Monoclinic Mg2Ac2Ge2IBr from first principles

Mg2Ac2Ge2IBr was built from MgAcGeBr (R-3m) by replacing 50% of the Br by I in an ordered pattern.

Method
rev-vdW-DF2: plane-wave DFT (VASP), gave the structure
B3PW91: hybrid DFT (VASP), at the rev-vdW-DF2 geometry
v2-sregTM: meta-GGA DFT (VASP), at the rev-vdW-DF2 geometry

Computing times, on virtual CPUs of a shared Intel Xeon server
Method | k-points | One run
rev-vdW-DF2 (VASP) | 6×4×2 | 3.9 min on 16 CPUs
v2-sregTM (VASP) | 6×4×2 | 5.2 min on 6 CPUs
B3PW91 (VASP) | 3×2×1 | 2.2 min on 12 CPUs
One run is the wall time to compute the 16-atom cell from scratch, at fixed geometry with those k-points, plus any analysis of its bands, orbitals and charges, which differs between methods.

The B3PW91 k-mesh misses a band edge, which was reached by a step of 0.31 eV along the rev-vdW-DF2 bands. Spin-orbit coupling is left out of the properties listed below, though the crystal holds Ac and I. The formation energy's elemental references include the Br2 molecule and the I2 molecule. B3PW91 is Becke's global hybrid of three parameters, with PW91 correlation. v2-sregTM is a simplified and regularised form of Tao and Mo's meta-GGA. v2-sregTM typically makes a semiconductor's gap 0.9 eV too narrow.

Structure
{"space_group": "P2/m (No. 10)", "abc_angstrom": [7.899, 4.567, 14.476], "angles": [90, 99.42, 90], "sites": [["Mg", "2m", 0.6855, 0, 0.0646], ["Mg", "2n", 0.1875, 0.5, 0.066], ["Ge", "2n", 0.1285, 0.5, 0.8715], ["Ge", "2m", 0.3734, 0, 0.1305], ["Br", "2m", 0.2174, 0, 0.6227], ["I", "2n", 0.2822, 0.5, 0.399], ["Ac", "2m", 0.0715, 0, 0.2461], ["Ac", "2n", 0.5772, 0.5, 0.2488]]}

Properties
Property | Method and value
Band gap (eV) | rev-vdW-DF2 gives 0.86, B3PW91 gives 1.80, v2-sregTM gives 0.95
Formation energy (eV/atom) | rev-vdW-DF2 gives −1.123
Volume per atom (Å³) | rev-vdW-DF2 gives 32.20
Harmonic-mean hole mass (m_e) | rev-vdW-DF2 gives 0.55

In rev-vdW-DF2 the gap is nearly direct in this ordered cell; the valence edge is mainly Ge p and Ac d; the conduction edge is mainly Ac d.